Trigonal BiInGa2O6 from first principles

BiInGa2O6 was built from ScInGa2O6 (R3; itself made from In2O3 by substitution) by replacing Sc by Bi, then rearranging the Bi and In atoms into a pattern of space group R-3.

How was it computed?
VASP relaxed the cell in PBE, with PBE PAW potentials (O, Ga_d, In_d, Bi_d), a 520 eV cutoff, Gaussian smearing of 0.02 eV. That geometry also served for the hybrid HSE06@PBE (GPAW). A copy was also relaxed with the machine-learned potential SevenNet-l3i5.

Computing times, on virtual CPUs of a shared server
Method | k-points | One run
PBE (VASP) | 4×4×4 | not given
r2SCAN (VASP) | 4×4×4 | not given
HSE06@PBE (GPAW) | 2×2×2 | 7.4 min on 4 CPUs
SevenNet-l3i5 | n/a | 1.6 s on 1 CPU
One run is the wall time to compute the 20-atom cell from scratch, at fixed geometry with those k-points, plus any analysis of its bands, orbitals and charges, which differs between methods.

The HSE06@PBE k-mesh misses a band edge, which was reached by a step of 0.19 eV along the PBE bands. Spin-orbit coupling is left out of the properties listed below, though the crystal holds Bi. In PBE, the valence edge lies off the points of symmetry and was only roughly located, which at times puts the hole mass 10% or more off.

Where are the atoms?
The crystal is trigonal, R-3 (No. 148, hexagonal axes), with a = 5.413 Å, c = 29.408 Å. Its sites are O 18f (0.3145, 0.0209, 0.1293), 18f (0.0209, 0.6127, 0.0395); Bi 6c (0, 0, 0.0672); In 6c (0, 0, 0.4326); Ga 6c (0, 0, 0.3266), 6c (0, 0, 0.1750).

What is known of its stability?
At 0 K, PBE finds no imaginary vibration at the zone centre. In PBE another ordering, of space group R-3, lies 34 meV/atom lower.

What does the calculation predict?
Band gap (eV): PBE gives 1.80, HSE06@PBE gives 2.76
Formation energy (eV/atom): PBE gives −1.526, SevenNet-l3i5 gives −1.535
Volume per atom (Å³): PBE gives 12.44, SevenNet-l3i5 gives 12.36
Bulk modulus (GPa): SevenNet-l3i5 gives 148
Harmonic-mean electron mass (m_e): PBE gives 0.743
Harmonic-mean hole mass (m_e): PBE gives 2.15

In PBE the gap is indirect; the valence edge is mainly O p.